Relaxed structures: W2MoReSe8

A uniaxial stress strained W2MoReSe8 along [1-100]. Positive strain is tensile. The atoms and the rest of the lattice relaxed, so that the only stress is the imposed one.

W2MoReSe8 (P3m1), -2% uniaxial strain along [1-100], spin-polarized, relaxed in PBE+D3(BJ) (GPAW):
{"group": "Cm", "cell": {"a": 5.556, "b": 3.279, "c": 25.5, "beta": 90.0}, "sites": [["Mo", "2a", 0.4996, 0.5, 0.6261], ["Re", "2a", 0.167, 0.5, 0.8744], ["Se", "2a", 0.0018, 0, 0.3089], ["Se", "2a", 0.0019, 0, 0.442], ["Se", "2a", 0.0024, 0, 0.8078], ["Se", "2a", 0.0025, 0, 0.9407], ["Se", "2a", 0.1646, 0.5, 0.5599], ["Se", "2a", 0.1646, 0.5, 0.0575], ["Se", "2a", 0.1646, 0.5, 0.1908], ["Se", "2a", 0.1646, 0.5, 0.6923], ["W", "2a", 0.1669, 0.5, 0.3754], ["W", "2a", 0.4996, 0.5, 0.1242]]}

W2MoReSe8 (P3m1), -1% uniaxial strain along [1-100], spin-polarized, relaxed in PBE+D3(BJ) (GPAW):
{"group": "Cm", "cell": {"a": 5.613, "b": 3.277, "c": 25.429, "beta": 90.0}, "sites": [["Mo", "2a", 0.4998, 0.5, 0.6264], ["Re", "2a", 0.1667, 0.5, 0.8744], ["Se", "2a", 0.001, 0, 0.3089], ["Se", "2a", 0.001, 0, 0.442], ["Se", "2a", 0.0012, 0, 0.8082], ["Se", "2a", 0.0012, 0, 0.9403], ["Se", "2a", 0.1656, 0.5, 0.0572], ["Se", "2a", 0.1656, 0.5, 0.1905], ["Se", "2a", 0.1656, 0.5, 0.5603], ["Se", "2a", 0.1656, 0.5, 0.6926], ["W", "2a", 0.1668, 0.5, 0.3754], ["W", "2a", 0.4998, 0.5, 0.1239]]}

W2MoReSe8 (P3m1), +1% uniaxial strain along [1-100], spin-polarized, relaxed in PBE+D3(BJ) (GPAW):
{"group": "Cm", "cell": {"a": 5.726, "b": 3.269, "c": 25.305, "beta": 90.0}, "sites": [["Mo", "2a", 0.4998, 0.5, 0.6267], ["Re", "2a", 0.3333, 0, 0.8744], ["Se", "2a", 0.001, 0, 0.309], ["Se", "2a", 0.001, 0, 0.4419], ["Se", "2a", 0.0012, 0, 0.8088], ["Se", "2a", 0.0012, 0, 0.9397], ["Se", "2a", 0.3323, 0, 0.057], ["Se", "2a", 0.3323, 0, 0.19], ["Se", "2a", 0.3323, 0, 0.5607], ["Se", "2a", 0.3323, 0, 0.6928], ["W", "2a", 0.3335, 0, 0.3754], ["W", "2a", 0.4998, 0.5, 0.1235]]}

W2MoReSe8 (P3m1), +2% uniaxial strain along [1-100], spin-polarized, relaxed in PBE+D3(BJ) (GPAW):
{"group": "Cm", "cell": {"a": 5.783, "b": 3.265, "c": 25.248, "beta": 90.0}, "sites": [["Mo", "2a", 0.4994, 0.5, 0.6268], ["Re", "2a", 0.3334, 0, 0.8744], ["Se", "2a", 0.002, 0, 0.3091], ["Se", "2a", 0.002, 0, 0.4419], ["Se", "2a", 0.0027, 0, 0.8092], ["Se", "2a", 0.0027, 0, 0.9394], ["Se", "2a", 0.3311, 0, 0.057], ["Se", "2a", 0.3311, 0, 0.1898], ["Se", "2a", 0.3312, 0, 0.5609], ["Se", "2a", 0.3313, 0, 0.6928], ["W", "2a", 0.3338, 0, 0.3754], ["W", "2a", 0.4993, 0.5, 0.1234]]}

W2MoReSe8 (P3m1), +2% uniaxial strain along [1-100], other dimensions held, spin-polarized, relaxed in PBE+D3(BJ) (GPAW):
{"group": "Cm", "cell": {"a": 5.783, "b": 3.273, "c": 25.367, "beta": 90.0}, "sites": [["Mo", "2a", 0.4995, 0.5, 0.6269], ["Re", "2a", 0.3334, 0, 0.8744], ["Se", "2a", 0.0018, 0, 0.4415], ["Se", "2a", 0.0018, 0, 0.3094], ["Se", "2a", 0.0024, 0, 0.8096], ["Se", "2a", 0.0024, 0, 0.939], ["Se", "2a", 0.3313, 0, 0.0572], ["Se", "2a", 0.3313, 0, 0.1894], ["Se", "2a", 0.3315, 0, 0.5612], ["Se", "2a", 0.3315, 0, 0.6926], ["W", "2a", 0.3338, 0, 0.3754], ["W", "2a", 0.4994, 0.5, 0.1233]]}
